Relaxed structures: Sc8As3Se4

In Sc8As3Se4, one As atom in 6 (site 2 of 2) was replaced by Al, Ga or Sn. All runs used one cell of 30 atoms, in which the atoms and the lattice relaxed.

Sc8As3Se4 (C2/m), relaxed in PBEsol:
{"group": "C2/m", "cell": {"a": 10.695, "b": 10.711, "c": 7.564, "beta": 134.88}, "sites": [["As", "2a", 0, 0, 0], ["As", "4f", 0.25, 0.25, 0.5], ["Sc", "4g", 0, 0.2458, 0], ["Sc", "4h", 0, 0.2494, 0.5], ["Sc", "4i", 0.2455, 0, 0.4951], ["Sc", "4i", 0.248, 0, 0.0022], ["Se", "2b", 0, 0.5, 0], ["Se", "2d", 0, 0.5, 0.5], ["Se", "4e", 0.25, 0.25, 0]]}

Al substituting for As (site 2 of 2) in Sc8As3Se4 (C2/m), 1 in 6, relaxed in r2SCAN:
30
Lattice="0.0261 -5.4401 5.4381 0.0035 5.4232 5.4212 -10.8527 0.0226 -0.0071" pbc="T T T"
Se -5.426 0.011 -0.004
As 0 0 0
As -5.413 -2.709 2.716
Sc -2.711 -2.698 2.718
As 0.013 -2.72 2.719
Se -8.119 -0.003 2.71
Sc -5.4 0.002 2.744
Sc -0.014 -0.031 2.692
Sc -8.11 2.73 2.706
As -5.425 2.723 2.707
Sc -2.739 2.716 2.708
Al 0.002 2.712 2.711
Sc -2.637 -5.416 5.446
Sc -10.831 -2.737 5.409
Se -8.108 -2.725 5.421
Sc -5.406 -2.655 5.433
Se -2.702 -2.705 5.426
Sc -8.085 -0.009 5.437
As -5.412 0.003 5.426
Sc -2.738 0.015 5.416
Se 0.015 -0.008 5.43
Se -8.122 2.711 5.426
Sc -5.417 2.661 5.42
Se -2.715 2.73 5.431
Sc 0.008 2.742 5.443
Sc -8.187 5.422 5.407
Sc -5.423 0.004 8.109
Se -2.704 0.008 8.142
Sc -8.112 2.704 8.134
Sc -10.81 0.037 8.16

Al substituting for As (site 2 of 2) in Sc8As3Se4 (C2/m), 1 in 6, relaxed in PBEsol:
30
Lattice="0.0225 -5.3767 5.3739 0.0035 5.3589 5.3561 -10.7302 0.019 -0.0038" pbc="T T T"
Se -5.365 0.009 -0.002
As 0 0 0
As -5.354 -2.679 2.685
Sc -2.685 -2.677 2.687
As 0.011 -2.688 2.687
Se -8.036 0.001 2.681
Sc -5.352 0 2.706
Sc -0.016 -0.045 2.667
As -5.363 2.689 2.676
Sc -2.726 2.679 2.676
Al 0.002 2.679 2.678
Sc 0.019 -2.719 5.333
Sc -2.616 -5.353 5.374
Se -8.023 -2.695 5.363
Se -2.67 -2.674 5.366
Sc -5.347 -2.636 5.368
Sc -8.004 -0.012 5.365
As -5.352 0.001 5.363
Sc -2.7 0.014 5.361
Se 0.013 -0.009 5.365
Sc -5.357 2.638 5.358
Se -8.034 2.676 5.361
Se -2.681 2.696 5.364
Sc 0.007 2.702 5.397
Sc -8.088 5.355 5.353
Sc -7.978 -2.678 8.05
Sc -5.352 0.001 8.021
Se -2.669 0 8.045
Sc -8.019 2.678 8.039
Sc -10.688 0.046 8.059

Ga substituting for As (site 2 of 2) in Sc8As3Se4 (C2/m), 1 in 6, relaxed in r2SCAN:
30
Lattice="0.0222 -5.425 5.4317 0.0065 5.4168 5.4236 -10.8278 0.0157 -0.0063" pbc="T T T"
Se -5.414 0.008 -0.003
As 0 0 0
As -5.403 -2.705 2.713
Sc -2.697 -2.685 2.715
As 0.011 -2.713 2.716
Se -8.104 -0.001 2.71
Sc -5.376 0.004 2.743
Sc -0.025 0.009 2.688
As -5.411 2.716 2.709
Sc -2.686 2.696 2.71
Ga 0.003 2.708 2.712
Sc -2.639 -5.41 5.423
Se -8.095 -2.714 5.419
Sc -5.396 -2.65 5.431
Se -2.696 -2.703 5.424
Sc -8.067 -0.003 5.418
As -5.4 0.004 5.425
Sc -2.732 0.01 5.431
Se 0.014 -0.004 5.428
Se -8.104 2.711 5.425
Sc -5.403 2.658 5.418
Se -2.704 2.721 5.43
Sc 0.009 2.744 5.4
Sc -8.16 5.418 5.426
Sc 0.019 -2.752 5.455
Sc -8.113 -2.689 8.139
Sc -5.423 0.004 8.106
Se -2.695 0.008 8.139
Sc -8.102 2.692 8.134
Sc -10.774 -0.002 8.161

Ga substituting for As (site 2 of 2) in Sc8As3Se4 (C2/m), 1 in 6, relaxed in PBEsol:
30
Lattice="0.0194 -5.3642 5.3671 0.0058 5.3534 5.3562 -10.7062 0.0136 -0.0031" pbc="T T T"
Se -5.353 0.007 -0.002
As 0 0 0
As -5.343 -2.675 2.682
Sc -2.673 -2.666 2.683
As 0.01 -2.682 2.684
Se -8.02 0.002 2.679
Sc -5.331 0.002 2.704
Sc -0.026 -0.006 2.663
As -5.35 2.683 2.677
Sc -2.676 2.664 2.677
Ga 0.003 2.677 2.678
Sc -2.616 -5.349 5.357
Se -8.008 -2.685 5.359
Se -2.665 -2.673 5.361
Sc 0.017 -2.714 5.368
Sc -5.337 -2.632 5.365
Sc -7.987 -0.007 5.352
As -5.34 0.001 5.36
Sc -2.693 0.009 5.369
Se 0.013 -0.005 5.362
Sc -5.344 2.635 5.355
Se -8.016 2.676 5.359
Se -2.673 2.688 5.361
Sc 0.009 2.703 5.355
Sc -8.065 5.351 5.363
Sc -8.005 -2.661 8.043
Sc -5.35 0.001 8.016
Se -2.661 0.001 8.041
Sc -8.008 2.669 8.037
Sc -10.655 0.009 8.058

Sn substituting for As (site 2 of 2) in Sc8As3Se4 (C2/m), 1 in 6, relaxed in r2SCAN:
30
Lattice="0.0262 -5.4508 5.4544 0.0015 5.451 5.4547 -10.8871 0.0246 -0.0052" pbc="T T T"
Se -5.444 0.012 -0.003
As 0 0 0
As -5.43 -2.713 2.725
Sc -2.727 -2.702 2.726
As 0.013 -2.725 2.727
Sc -0.003 -0.074 2.697
Se -8.141 0.002 2.723
Sc -8.08 2.734 2.724
As -5.443 2.738 2.725
Sn 0.001 2.726 2.727
Sc -5.41 0.007 2.76
Sc -10.866 -2.749 5.38
Se -8.135 -2.716 5.444
Sc -5.423 -2.652 5.45
Se -2.71 -2.712 5.447
Sc -8.099 0.01 5.447
Sc -2.659 -5.436 5.451
As -5.43 0.012 5.452
Sc -2.761 0.015 5.457
Se 0.014 0 5.455
Se -8.149 2.737 5.457
Sc -5.436 2.677 5.454
Se -2.724 2.741 5.46
Sc 0.006 2.774 5.524
Sc -8.201 5.461 5.453
Sc -5.449 0.018 8.144
Sc -2.78 -2.709 8.18
Se -2.718 0.023 8.181
Sc -10.856 0.099 8.207
Sc -8.132 2.727 8.178

Sn substituting for As (site 2 of 2) in Sc8As3Se4 (C2/m), 1 in 6, relaxed in PBEsol:
30
Lattice="0.0239 -5.3891 5.3915 -0.0001 5.3882 5.3907 -10.7622 0.024 -0.0015" pbc="T T T"
Sc -8.103 0.007 0.011
Se -5.381 0.012 -0.001
As 0 0 0
As -5.369 -2.683 2.695
Sc -2.695 -2.682 2.695
As 0.012 -2.695 2.696
Sc -0.004 -0.078 2.673
Se -8.054 0.006 2.694
Sc -5.361 0.007 2.723
Sc -7.984 2.702 2.695
As -5.381 2.706 2.695
Sn 0 2.694 2.695
Sc 0.019 -2.734 5.314
Sc -2.635 -5.372 5.379
Se -8.046 -2.688 5.386
Se -2.679 -2.68 5.387
Sc -5.363 -2.634 5.389
Sc -8.019 0.006 5.378
As -5.369 0.012 5.39
Sc -2.72 0.017 5.403
Se 0.012 0 5.391
Se -8.06 2.703 5.394
Sc -5.375 2.657 5.392
Se -2.692 2.711 5.395
Sc 0.005 2.733 5.468
Sc -2.755 -2.679 8.086
Sc -5.377 0.017 8.058
Se -2.684 0.017 8.086
Sc -10.735 0.101 8.107
Sc -8.043 2.705 8.085
